Relaxed structures: AlP

Hydrostatic pressure was applied to AlP. The atoms and the lattice relaxed at each pressure.

AlP (F-43m), relaxed in PBEsol (Quantum ESPRESSO):
{"group": "F-43m", "cell": {"a": 5.467}, "sites": [["Al", "4a", 0, 0, 0], ["P", "4d", 0.25, 0.25, 0.75]]}

AlP (F-43m), relaxed in optB86b-vdW (VASP):
{"group": "F-43m", "cell": {"a": 5.489}, "sites": [["Al", "4a", 0, 0, 0], ["P", "4d", 0.25, 0.25, 0.75]]}

AlP (F-43m), relaxed in r2SCAN+D3(BJ) (GPAW):
{"group": "F-43m", "cell": {"a": 5.459}, "sites": [["Al", "4a", 0, 0, 0], ["P", "4d", 0.25, 0.25, 0.75]]}

AlP (F-43m), at 1.5 GPa, relaxed in PBEsol (Quantum ESPRESSO):
{"group": "F-43m", "cell": {"a": 5.437}, "sites": [["Al", "4a", 0, 0, 0], ["P", "4d", 0.25, 0.25, 0.75]]}

AlP (F-43m), at 1.5 GPa, relaxed in optB86b-vdW (VASP):
{"group": "F-43m", "cell": {"a": 5.458}, "sites": [["Al", "4a", 0, 0, 0], ["P", "4d", 0.25, 0.25, 0.75]]}

AlP (F-43m), at 1.5 GPa, relaxed in r2SCAN+D3(BJ) (GPAW):
{"group": "F-43m", "cell": {"a": 5.43}, "sites": [["Al", "4a", 0, 0, 0], ["P", "4d", 0.25, 0.25, 0.75]]}

AlP (F-43m), at 3 GPa, relaxed in PBEsol (Quantum ESPRESSO):
{"group": "F-43m", "cell": {"a": 5.409}, "sites": [["Al", "4a", 0, 0, 0], ["P", "4d", 0.25, 0.25, 0.75]]}

AlP (F-43m), at 3 GPa, relaxed in optB86b-vdW (VASP):
{"group": "F-43m", "cell": {"a": 5.429}, "sites": [["Al", "4a", 0, 0, 0], ["P", "4d", 0.25, 0.25, 0.75]]}

AlP (F-43m), at 3 GPa, relaxed in r2SCAN+D3(BJ) (GPAW):
{"group": "F-43m", "cell": {"a": 5.404}, "sites": [["Al", "4a", 0, 0, 0], ["P", "4d", 0.25, 0.25, 0.75]]}

AlP (F-43m), at 6 GPa, relaxed in PBEsol (Quantum ESPRESSO):
{"group": "F-43m", "cell": {"a": 5.358}, "sites": [["Al", "4a", 0, 0, 0], ["P", "4d", 0.25, 0.25, 0.75]]}

AlP (F-43m), at 6 GPa, relaxed in optB86b-vdW (VASP):
{"group": "F-43m", "cell": {"a": 5.377}, "sites": [["Al", "4a", 0, 0, 0], ["P", "4d", 0.25, 0.25, 0.75]]}

AlP (F-43m), at 6 GPa, relaxed in r2SCAN+D3(BJ) (GPAW):
{"group": "F-43m", "cell": {"a": 5.355}, "sites": [["Al", "4a", 0, 0, 0], ["P", "4d", 0.25, 0.25, 0.75]]}
